Relaxed structures: Hf3ZrCo2

In Hf3ZrCo2, one Co atom in 8 (next to 5 Hf and 2 Zr) was replaced by Ni, Rh or Au. All runs used one cell of 24 atoms, in which the atoms and the lattice relaxed.

Hf3ZrCo2 (Pmc21), relaxed in r2SCAN (our DFT code):
{"group": "Pmc2_1", "cell": {"a": 4.391, "b": 7.791, "c": 6.341}, "sites": [["Co", "2a", 0, 0.3329, 0.7663], ["Co", "2b", 0.5, 0.1633, 0.26], ["Hf", "2a", 0, 0.0771, 0.0003], ["Hf", "2a", 0, 0.335, 0.3669], ["Hf", "2b", 0.5, 0.1629, 0.6605], ["Zr", "2b", 0.5, 0.4188, 0.0262]]}

Hf3ZrCo2 (Pmc21), relaxed in BEEF-vdW (VASP):
{"group": "Pmc2_1", "cell": {"a": 4.407, "b": 7.855, "c": 6.362}, "sites": [["Co", "2a", 0, 0.3355, 0.7669], ["Co", "2b", 0.5, 0.1603, 0.2597], ["Hf", "2a", 0, 0.0758, 0.0002], ["Hf", "2a", 0, 0.334, 0.3652], ["Hf", "2b", 0.5, 0.1644, 0.6618], ["Zr", "2b", 0.5, 0.4205, 0.0263]]}

Ni substituting for Co (next to 5 Hf and 2 Zr) in Hf3ZrCo2 (Pmc21), 1 in 8, relaxed in r2SCAN (our DFT code):
24
Lattice="-4.3982 0.0082 -6.3385 4.3982 0.0082 -6.3385 0 -7.795 0.0099" pbc="T T T"
Hf 0 -2.596 -11.835
Ni 0 -5.133 -11.175
Hf 0 -0.605 -9.517
Hf 0 -5.185 -8.648
Co -2.211 -6.516 -7.979
Co 2.211 -6.516 -7.979
Co 0 -2.604 -8.024
Hf -2.193 -1.264 -7.356
Hf 2.193 -1.264 -7.356
Zr -2.143 -4.513 -6.507
Zr 2.143 -4.513 -6.507
Hf 0 -7.188 -6.329
Hf 0 -2.592 -5.479
Co 0 -5.194 -4.845
Co -2.199 -1.266 -4.817
Co 2.199 -1.266 -4.817
Hf -2.192 -6.531 -4.183
Hf 2.192 -6.531 -4.183
Zr -2.196 -3.263 -3.332
Zr 2.196 -3.263 -3.332
Hf 0 -0.592 -3.159
Hf 0 -5.172 -2.306
Co 0 -2.585 -1.676
Hf 0 -7.203 -0.022

Ni substituting for Co (next to 5 Hf and 2 Zr) in Hf3ZrCo2 (Pmc21), 1 in 8, relaxed in PBEsol (our DFT code):
24
Lattice="-4.3396 0.0095 -6.292 4.3396 0.0095 -6.292 0 -7.7661 0.0115" pbc="T T T"
Hf 0 -2.58 -11.739
Ni 0 -5.097 -11.092
Hf 0 -0.596 -9.451
Hf 0 -5.166 -8.571
Co 0 -2.607 -7.966
Co -2.182 -6.504 -7.92
Co 2.182 -6.504 -7.92
Hf -2.163 -1.265 -7.311
Hf 2.163 -1.265 -7.311
Zr -2.117 -4.488 -6.454
Zr 2.117 -4.488 -6.454
Hf 0 -7.165 -6.285
Hf 0 -2.582 -5.428
Co 0 -5.159 -4.806
Co -2.169 -1.248 -4.782
Co 2.169 -1.248 -4.782
Hf -2.166 -6.497 -4.159
Hf 2.166 -6.497 -4.159
Zr -2.167 -3.257 -3.302
Zr 2.167 -3.257 -3.302
Hf 0 -0.586 -3.142
Hf 0 -5.155 -2.278
Co 0 -2.589 -1.664
Hf 0 -7.182 -0.023

Ni substituting for Co (next to 5 Hf and 2 Zr) in Hf3ZrCo2 (Pmc21), 1 in 8, relaxed in BEEF-vdW (VASP):
24
Lattice="-4.412 0.0092 -6.3572 4.412 0.0092 -6.3572 0 -7.8669 0.0111" pbc="T T T"
Hf 0 -2.606 -11.862
Ni 0 -5.155 -11.214
Hf 0 -0.599 -9.544
Hf 0 -5.242 -8.661
Co 0 -2.649 -8.054
Co -2.219 -6.599 -7.999
Co 2.219 -6.599 -7.999
Hf -2.199 -1.287 -7.386
Hf 2.199 -1.287 -7.386
Zr -2.15 -4.541 -6.525
Zr 2.15 -4.541 -6.525
Hf 0 -7.262 -6.345
Hf 0 -2.607 -5.484
Co 0 -5.219 -4.86
Co -2.205 -1.254 -4.829
Co 2.205 -1.254 -4.829
Hf -2.2 -6.577 -4.203
Hf 2.2 -6.577 -4.203
Zr -2.203 -3.306 -3.341
Zr 2.203 -3.306 -3.341
Hf 0 -0.587 -3.168
Hf 0 -5.229 -2.3
Co 0 -2.631 -1.687
Hf 0 -7.283 -0.018

Rh substituting for Co (next to 5 Hf and 2 Zr) in Hf3ZrCo2 (Pmc21), 1 in 8, relaxed in r2SCAN (our DFT code):
24
Lattice="-4.4093 0.0106 -6.3697 4.4093 0.0106 -6.3697 0 -7.8199 0.0128" pbc="T T T"
Hf 0 -2.519 -11.934
Rh 0 -5.158 -11.229
Hf 0 -0.597 -9.56
Hf 0 -5.207 -8.619
Co 0 -2.601 -8.063
Co -2.226 -6.524 -8.005
Co 2.226 -6.524 -8.005
Hf -2.185 -1.263 -7.409
Hf 2.185 -1.263 -7.409
Zr -2.17 -4.521 -6.53
Zr 2.17 -4.521 -6.53
Hf 0 -7.228 -6.337
Hf 0 -2.609 -5.514
Co 0 -5.223 -4.876
Co -2.198 -1.271 -4.847
Co 2.198 -1.271 -4.847
Hf -2.17 -6.57 -4.174
Hf 2.17 -6.57 -4.174
Zr -2.219 -3.266 -3.353
Zr 2.219 -3.266 -3.353
Hf 0 -0.618 -3.179
Hf 0 -5.175 -2.332
Co 0 -2.593 -1.699
Hf 0 -7.246 -0.044

Rh substituting for Co (next to 5 Hf and 2 Zr) in Hf3ZrCo2 (Pmc21), 1 in 8, relaxed in PBEsol (our DFT code):
24
Lattice="-4.3538 0.0087 -6.3241 4.3538 0.0087 -6.3241 0 -7.7827 0.0105" pbc="T T T"
Hf 0 -2.508 -11.838
Rh 0 -5.125 -11.151
Hf 0 -0.589 -9.496
Hf 0 -5.186 -8.549
Co -2.197 -6.508 -7.952
Co 2.197 -6.508 -7.952
Co 0 -2.603 -8.004
Hf -2.157 -1.266 -7.363
Hf 2.157 -1.266 -7.363
Zr -2.144 -4.496 -6.482
Zr 2.144 -4.496 -6.482
Hf 0 -7.198 -6.302
Hf 0 -2.597 -5.463
Co 0 -5.184 -4.84
Co -2.17 -1.255 -4.814
Co 2.17 -1.255 -4.814
Hf -2.141 -6.533 -4.157
Hf 2.141 -6.533 -4.157
Zr -2.193 -3.258 -3.325
Zr 2.193 -3.258 -3.325
Hf 0 -0.612 -3.16
Hf 0 -5.152 -2.306
Co 0 -2.595 -1.687
Hf 0 -7.216 -0.049

Rh substituting for Co (next to 5 Hf and 2 Zr) in Hf3ZrCo2 (Pmc21), 1 in 8, relaxed in BEEF-vdW (VASP):
24
Lattice="-4.4263 0.008 -6.3872 4.4263 0.008 -6.3872 0 -7.8864 0.0096" pbc="T T T"
Hf 0 -2.54 -11.958
Rh 0 -5.191 -11.268
Hf 0 -0.594 -9.587
Hf 0 -5.264 -8.638
Co 0 -2.646 -8.09
Co -2.233 -6.607 -8.027
Co 2.233 -6.607 -8.027
Hf -2.194 -1.288 -7.438
Hf 2.194 -1.288 -7.438
Zr -2.177 -4.549 -6.551
Zr 2.177 -4.549 -6.551
Hf 0 -7.3 -6.36
Hf 0 -2.624 -5.518
Co 0 -5.246 -4.894
Co -2.207 -1.261 -4.859
Co 2.207 -1.261 -4.859
Hf -2.177 -6.614 -4.199
Hf 2.177 -6.614 -4.199
Zr -2.227 -3.308 -3.362
Zr 2.227 -3.308 -3.362
Hf 0 -0.614 -3.186
Hf 0 -5.229 -2.327
Co 0 -2.639 -1.711
Hf 0 -7.318 -0.041

Au substituting for Co (next to 5 Hf and 2 Zr) in Hf3ZrCo2 (Pmc21), 1 in 8, relaxed in r2SCAN (our DFT code):
24
Lattice="-4.4156 0.013 -6.3975 4.4156 0.013 -6.3975 0 -7.8516 0.0155" pbc="T T T"
Hf 0 -2.469 -11.998
Au 0 -5.086 -11.266
Hf 0 -0.612 -9.6
Hf 0 -5.245 -8.59
Co 0 -2.631 -8.091
Co -2.247 -6.56 -8.046
Co 2.247 -6.56 -8.046
Hf -2.172 -1.274 -7.446
Hf 2.172 -1.274 -7.446
Zr -2.106 -4.527 -6.571
Zr 2.106 -4.527 -6.571
Hf 0 -7.264 -6.35
Hf 0 -2.608 -5.519
Co 0 -5.244 -4.886
Co -2.195 -1.274 -4.871
Co 2.195 -1.274 -4.871
Hf -2.15 -6.618 -4.193
Hf 2.15 -6.618 -4.193
Zr -2.221 -3.278 -3.364
Zr 2.221 -3.278 -3.364
Hf 0 -0.632 -3.177
Hf 0 -5.184 -2.335
Co 0 -2.591 -1.696
Hf 0 -7.303 -0.12

Au substituting for Co (next to 5 Hf and 2 Zr) in Hf3ZrCo2 (Pmc21), 1 in 8, relaxed in PBEsol (our DFT code):
24
Lattice="-4.3594 0.0159 -6.3432 4.3594 0.0159 -6.3432 0 -7.8259 0.0189" pbc="T T T"
Hf 0 -2.45 -11.887
Au 0 -5.051 -11.173
Hf 0 -0.599 -9.526
Hf 0 -5.23 -8.509
Co -2.217 -6.548 -7.972
Co 2.217 -6.548 -7.972
Co 0 -2.637 -8.025
Hf -2.143 -1.272 -7.392
Hf 2.143 -1.272 -7.392
Zr -2.073 -4.498 -6.51
Zr 2.073 -4.498 -6.51
Hf 0 -7.243 -6.299
Hf 0 -2.594 -5.459
Co 0 -5.211 -4.837
Co -2.162 -1.255 -4.83
Co 2.162 -1.255 -4.83
Hf -2.124 -6.585 -4.164
Hf 2.124 -6.585 -4.164
Zr -2.193 -3.274 -3.329
Zr 2.193 -3.274 -3.329
Hf 0 -0.623 -3.157
Hf 0 -5.168 -2.296
Co 0 -2.595 -1.684
Hf 0 -7.288 -0.112

Au substituting for Co (next to 5 Hf and 2 Zr) in Hf3ZrCo2 (Pmc21), 1 in 8, relaxed in BEEF-vdW (VASP):
24
Lattice="-4.4335 0.0149 -6.4072 4.4335 0.0149 -6.4072 0 -7.926 0.0177" pbc="T T T"
Hf 0 -2.479 -12.008
Au 0 -5.11 -11.294
Hf 0 -0.605 -9.617
Hf 0 -5.309 -8.6
Co 0 -2.68 -8.113
Co -2.256 -6.643 -8.05
Co 2.256 -6.643 -8.05
Hf -2.18 -1.293 -7.466
Hf 2.18 -1.293 -7.466
Zr -2.103 -4.55 -6.582
Zr 2.103 -4.55 -6.582
Hf 0 -7.338 -6.358
Hf 0 -2.617 -5.516
Co 0 -5.268 -4.889
Co -2.2 -1.262 -4.876
Co 2.2 -1.262 -4.876
Hf -2.16 -6.666 -4.208
Hf 2.16 -6.666 -4.208
Zr -2.223 -3.322 -3.366
Zr 2.223 -3.322 -3.366
Hf 0 -0.624 -3.181
Hf 0 -5.246 -2.317
Co 0 -2.642 -1.707
Hf 0 -7.39 -0.103
